Relaxed structures: CuSn3O4

Biaxial strain was applied to CuSn3O4 in the (001) plane. Positive strain is tensile. Indices refer to the conventional cell of the ordered crystal (P4mm). The atoms and the rest of the lattice relaxed, so that the only stress is the imposed one.

CuSn3O4 (P4mm), -1% biaxial strain in the (001) plane, relaxed in rev-vdW-DF2 (VASP):
{"group": "P4mm", "cell": {"a": 3.806, "c": 9.169}, "sites": [["Cu", "1a", 0, 0, 0.9327], ["O", "2c", 0, 0.5, 0.5036], ["O", "2c", 0, 0.5, 0.9741], ["Sn", "1a", 0, 0, 0.3763], ["Sn", "1b", 0.5, 0.5, 0.1013], ["Sn", "1b", 0.5, 0.5, 0.6341]]}

CuSn3O4 (P4mm), -0.5% biaxial strain in the (001) plane, relaxed in rev-vdW-DF2 (VASP):
{"group": "P4mm", "cell": {"a": 3.825, "c": 9.116}, "sites": [["Cu", "1a", 0, 0, 0.9333], ["O", "2c", 0, 0.5, 0.504], ["O", "2c", 0, 0.5, 0.9735], ["Sn", "1a", 0, 0, 0.3767], ["Sn", "1b", 0.5, 0.5, 0.1005], ["Sn", "1b", 0.5, 0.5, 0.6346]]}

CuSn3O4 (P4mm), +0.5% biaxial strain in the (001) plane, relaxed in rev-vdW-DF2 (VASP):
{"group": "P4mm", "cell": {"a": 3.864, "c": 9.01}, "sites": [["Cu", "1a", 0, 0, 0.9338], ["O", "2c", 0, 0.5, 0.5049], ["O", "2c", 0, 0.5, 0.972], ["Sn", "1a", 0, 0, 0.3778], ["Sn", "1b", 0.5, 0.5, 0.0986], ["Sn", "1b", 0.5, 0.5, 0.6359]]}

CuSn3O4 (P4mm), +1% biaxial strain in the (001) plane, other dimensions held, relaxed in rev-vdW-DF2 (VASP):
{"group": "P4mm", "cell": {"a": 3.883, "c": 9.062}, "sites": [["Cu", "1a", 0, 0, 0.9356], ["O", "2c", 0, 0.5, 0.5046], ["O", "2c", 0, 0.5, 0.9724], ["Sn", "1a", 0, 0, 0.3787], ["Sn", "1b", 0.5, 0.5, 0.0974], ["Sn", "1b", 0.5, 0.5, 0.6343]]}
